Computed properties of Pd2PtTeS5 (Cm)

Pd2PtTeS5 was modelled from Pt3TeS5 (Cm; itself made from PtS2 by substitution) by replacing 66.7% of the Pt by Pd in an ordered pattern.

Method
r2SCAN+D3(BJ): meta-GGA DFT (our DFT code), gave the structure
HSE06+D3(BJ): hybrid DFT (our DFT code), relaxed for itself
rVV10: plane-wave DFT (our DFT code), relaxed for itself

Computing times, on virtual CPUs of a shared AMD EPYC server
Method | k-points | One run
r2SCAN+D3(BJ) (our DFT code) | 8×8×4 | 2.2 min on 1 CPU
rVV10 (our DFT code) | 8×8×4 | 93 s on 1 CPU
SCAN+rVV10 (VASP) | 8×8×4 | not given
HSE06+D3(BJ) (our DFT code) | 8×8×4 | 95 s on 6 CPUs
One run is the wall time to compute the 9-atom cell from scratch, at fixed geometry with those k-points, plus any analysis of its bands, orbitals and charges, which differs between methods.

The formation energy's elemental references include the S8 molecule. HSE06+D3(BJ) (our DFT code): In tests on layered crystals, this functional made a layer's own lattice about 1% too small, and put the layers about 3% too close. HSE06+D3(BJ) tends to make a metal's bands too wide and its moments too large, so a GGA is often nearer to measurement. The density of states is a broadened average over interpolated bands, and can be 20% or more from the value at the Fermi level itself.

Properties
Property | r2SCAN+D3(BJ) | HSE06+D3(BJ) | rVV10
Formation energy (eV/atom) | −0.385 | −0.408 | −0.348
Volume per atom (Å³) | 19.12 | 18.17 | 20.08
Bulk modulus (GPa) | n/a | n/a | 45
Density of states within 0.4 eV of E_F (states/eV per atom) | 0.24 | 0.14 | 0.30

It has no band gap in r2SCAN+D3(BJ), and the states at the Fermi level are mainly S p and Pd d. It has none in HSE06+D3(BJ) either.

Stability
At 0 K, r2SCAN+D3(BJ) finds no imaginary vibration at the zone centre. Its r2SCAN+D3(BJ) energy of mixing from Pt3TeS5 and Pd3TeS5 in the Cm structure is −12 meV/atom.

Structure
data_Pd2PtTeS5
_symmetry_space_group_name_H-M 'Cm'
_symmetry_Int_Tables_number 8
_cell_length_a 11.866
_cell_length_b 3.611
_cell_length_c 8.062
_cell_angle_alpha 90
_cell_angle_beta 95.08
_cell_angle_gamma 90
loop_
_atom_site_label
_atom_site_fract_x
_atom_site_fract_y
_atom_site_fract_z
S1 0.3084 0 0.3559
S2 0.9751 0 0.6607
S3 0.7087 0 0.646
S4 0.6275 0 0.0515
S5 0.3673 0 0.949
Te1 0.006 0 0.3351
Pd1 0.9982 0 0.9971
Pd2 0.6672 0 0.3505
Pt1 0.3415 0 0.6542